La3PdNi2 (P4/mmm)

La3PdNi2 was built from Sc3PdNi2 (P4/mmm) by replacing Sc by La.

r2SCAN: meta-GGA DFT (our DFT code), gave the structure
PBEsol: plane-wave DFT (our DFT code), relaxed for itself
RPA@r2SCAN: random-phase approximation (VASP), at the r2SCAN geometry

Computing times, on virtual CPUs of a shared AMD EPYC server
Method | k-points | One run
r2SCAN (our DFT code) | 11×11×4 | 54 s on 1 CPU
PBEsol (our DFT code) | 11×11×4 | 32 s on 1 CPU
r2SCAN+rVV10 (our DFT code) | 11×11×4 | 47 s on 1 CPU
RPA@r2SCAN (VASP) | n/a | not given
PBEsol+DMFT (w2dynamics) | 10×10×4 | not given
One run is the wall time to compute the 6-atom cell from scratch, at fixed geometry with those k-points, plus any analysis of its bands, orbitals and charges, which differs between methods. The RPA's time for a cell covers about twenty starts of its program, on the primitive cell and several k-meshes, which count as one run. DMFT's k-points and times are for primitive cells, which can have fewer atoms, and one run covers its bands and all the iterations of its loop.

A machine-learned potential finds that this structure, once disturbed, distorts and gains at least 77 meV per atom. The properties listed below are for a state with no moment on Ni. The RPA's numerical error is about 5 meV per atom in a crystal with a clear gap and 15 in one without, or at times three times that, so it doesn't resolve smaller differences. Its formation energies count from magnetic elements whose own energies can be 0.1 to 0.2 eV per atom off. The density of states is a broadened average over interpolated bands, and can be 20% or more from the value at the Fermi level itself.

data_La3PdNi2
_symmetry_space_group_name_H-M 'P4/mmm'
_symmetry_Int_Tables_number 123
_cell_length_a 3.568
_cell_length_b 3.568
_cell_length_c 10.793
_cell_angle_alpha 90
_cell_angle_beta 90
_cell_angle_gamma 90
loop_
_atom_site_label
_atom_site_fract_x
_atom_site_fract_y
_atom_site_fract_z
La1 0 0 0
La2 0 0 0.3236
Ni1 0.5 0.5 0.1633
Pd1 0.5 0.5 0.5

Property | r2SCAN | PBEsol | RPA@r2SCAN
Formation energy (eV/atom) | −0.375 | −0.358 | −0.315
Volume per atom (Å³) | 22.91 | 21.87 | n/a
Bulk modulus (GPa) | 70 | 74 | n/a
Density of states at E_F (states/eV per atom) | 0.81 | 0.91 | n/a
Shear modulus (GPa) | 15 | 15 | n/a
Debye temperature from elasticity (K) | 166 | 166 | n/a

It has no band gap in r2SCAN. Dynamical mean-field theory (PBEsol+DMFT in w2dynamics; U = 8.5 eV and J = 0.93 eV on Ni d; U = 5.1 eV and J = 0.7 eV on Pd d; no 4f states) describes the paramagnet at 600 K. Such results depend on U and J. The paramagnet is a Fermi liquid. It has a mass enhancement of 1.2 and no large unscreened d moment.

At 0 K, PBEsol finds no imaginary vibration at the zone centre, though the machine-learned potential MACE-MPA-0 finds it unstable, with imaginary vibration in a supercell of 24 atoms (down to 66i cm⁻¹).